MgNi2V2O8 (P21/c)

The starting structure is that of MgZn2P2O8 (P21/c), with P replaced by V, and Zn replaced by Ni.

VASP relaxed the atoms and the lattice in PBE+U, with PBE PAW potentials (O, Mg, V_pv, Ni_pv), a 520 eV cutoff, Gaussian smearing of 0.05 eV, U = 3.25 eV on V d, U = 6.2 eV on Ni d and 5×3×3 k-points along the computed cell's own vectors. r2SCAN was run once at that geometry, with no U, from the same starting spins. The spins are collinear and spin–orbit coupling is left out, so no moment has an orbital part. An atom's moment is the part within a sphere round it, so the atoms' moments needn't add up to the cell's. In a test, such moments on V to Ni lay typically 0.2 to 0.4 μB from measured ordered moments. In a test, a search of spin orders like the one below ended with antiparallel spins for three in four known antiferromagnets, and with parallel ones for seven in eight ferromagnets.

Computing times, on virtual CPUs of a shared Intel Xeon server
Method | k-points | Work | Runs | Total CPU time
PBE+U (VASP) | 5×3×3 | 1 cell of 26 atoms, relaxed | 8 | 7 h
r2SCAN (VASP) | 5×3×3 | 1 cell of 26 atoms, fixed geometry | 1 | 98 min
A total includes any relaxation, mostly from another method's geometry, and further runs for band edges, spin states, other properties or references, whose cells and meshes can differ.

The PBE+U formation energy is against the pure elements, each relaxed by the same method but with no U on V or Ni. It includes the fitted corrections of Wang et al. (2021) that the Materials Project uses: −0.687 eV for each O, −1.700 eV for each V and −2.541 eV for each Ni. In a test on known compounds, such values lay typically 0.05 eV per atom from measured enthalpies, and over 0.18 in one case of ten. It doesn't show whether the crystal is stable against other compounds.

The crystal is monoclinic (P21/c). Its 26-atom cell in JSON:
{"lattice_angstrom": [[5.4554, 0.0, -0.0081], [0.0, 8.2565, 0.0], [-4.7161, 0.0, 7.9046]], "species": ["O", "O", "O", "O", "O", "O", "O", "O", "O", "O", "O", "O", "O", "O", "O", "O", "Mg", "Mg", "V", "V", "V", "V", "Ni", "Ni", "Ni", "Ni"], "fractional": [[0.7269, 0.7045, 0.3981], [0.2731, 0.2955, 0.6019], [0.2731, 0.2045, 0.1019], [0.7269, 0.7955, 0.8981], [0.1814, 0.8886, 0.2459], [0.8186, 0.1114, 0.7541], [0.8186, 0.3886, 0.2541], [0.1814, 0.6114, 0.7459], [0.2001, 0.5653, 0.1434], [0.7999, 0.4347, 0.8566], [0.7999, 0.0653, 0.3566], [0.2001, 0.9347, 0.6434], [0.2711, 0.6461, 0.4628], [0.7289, 0.3539, 0.5372], [0.7289, 0.1461, 0.0372], [0.2711, 0.8539, 0.9628], [0.0, 0.0, 0.0], [0.0, 0.5, 0.5], [0.3569, 0.7022, 0.3123], [0.6431, 0.2978, 0.6877], [0.6431, 0.2022, 0.1877], [0.3569, 0.7978, 0.8123], [0.987, 0.3578, 0.0979], [0.013, 0.6422, 0.9021], [0.013, 0.8578, 0.4021], [0.987, 0.1422, 0.5979]]}

Spin moments in μB, in the same order of atoms:
PBE+U: 0.02 0.02 0.02 0.02 0.04 0.04 0.04 0.04 0.04 0.04 0.04 0.04 0.04 0.04 0.04 0.04 0.00 0.00 0.04 0.04 0.04 0.04 1.78 1.78 1.78 1.78
r2SCAN: 0.04 0.04 0.04 0.04 0.07 0.07 0.07 0.07 0.08 0.08 0.08 0.08 0.07 0.07 0.07 0.07 0.00 0.00 0.03 0.03 0.03 0.03 1.66 1.66 1.66 1.66

Net spin moment of the 26-atom cell: PBE+U gives 8.00 μB, r2SCAN gives 8.00 μB
Formation energy: PBE+U gives −2.150 eV/atom
Volume: PBE+U gives 13.68 Å³ per atom

In PBE+U the state given has parallel spins, and a gap at the computed k-points. Its spins started with sizes of 3 μB on V and 1 μB on Ni. The crystal was first relaxed from a start with parallel spins, and two other patterns of signs were then tried at that geometry. The first state is the one given. The nearest other had antiparallel spins that cancel, and lay within 1 meV per atom of Ni of it, above or below. So small a difference leaves the true order open. The relaxation kept the symmetry of the atoms and their starting spins. Any distortions of under 0.02 Å were then averaged out.